Trigonal PbSiNSb from first principles

PbSiNSb was derived from PbSiNBi (P3m1; itself made from GaN by substitution) by replacing Bi by Sb.

How was it computed?
We optimised the atoms and lattice with plane-wave rev-vdW-DF2 in Quantum ESPRESSO, keeping the symmetry. We then ran the hybrid HSEsol (VASP) and r2SCAN+rVV10 (VASP) on the result.

Computing times, on virtual CPUs of a shared server
Method | k-points | One run
rev-vdW-DF2 (Quantum ESPRESSO) | 11×11×5 | 2.1 min on 8 CPUs
r2SCAN+rVV10 (VASP) | 11×11×5 | not given
HSEsol (VASP) | 6×6×3 | not given
One run is the wall time to compute the 4-atom cell from scratch, at fixed geometry with those k-points, plus any analysis of its bands, orbitals and charges, which differs between methods.

A machine-learned potential finds that this structure, once disturbed, distorts and gains at least 56 meV per atom. The HSEsol k-mesh misses a band edge, which was reached by a step of 0.20 eV along the rev-vdW-DF2 bands. Spin-orbit coupling is left out of the properties listed below, though the crystal holds Pb.

Where are the atoms?
The crystal is trigonal (P3m1). Its primitive cell in extended XYZ format, in Å:
4
Lattice="3.9053 0 0 -1.9526 3.3821 0 0 0 7.778" pbc="T T T"
N 0 0 6.289
Si 0 0 4.549
Pb 1.953 1.127 7.273
Sb 1.953 1.127 3.278

Si has 1 N at 1.74 and 3 Sb at 2.59 Å; Pb has 3 N at 2.46 Å.

What does the calculation predict?
Property | Method and value
Band gap (eV) | rev-vdW-DF2 gives 0.00, HSEsol gives 0.47, r2SCAN+rVV10 gives 0.14
Formation energy (eV/atom) | rev-vdW-DF2 gives 0.113
Volume per atom (Å³) | rev-vdW-DF2 gives 25.68

It has no band gap in rev-vdW-DF2.

What is known of its stability?
In rev-vdW-DF2 it is unstable against its elements.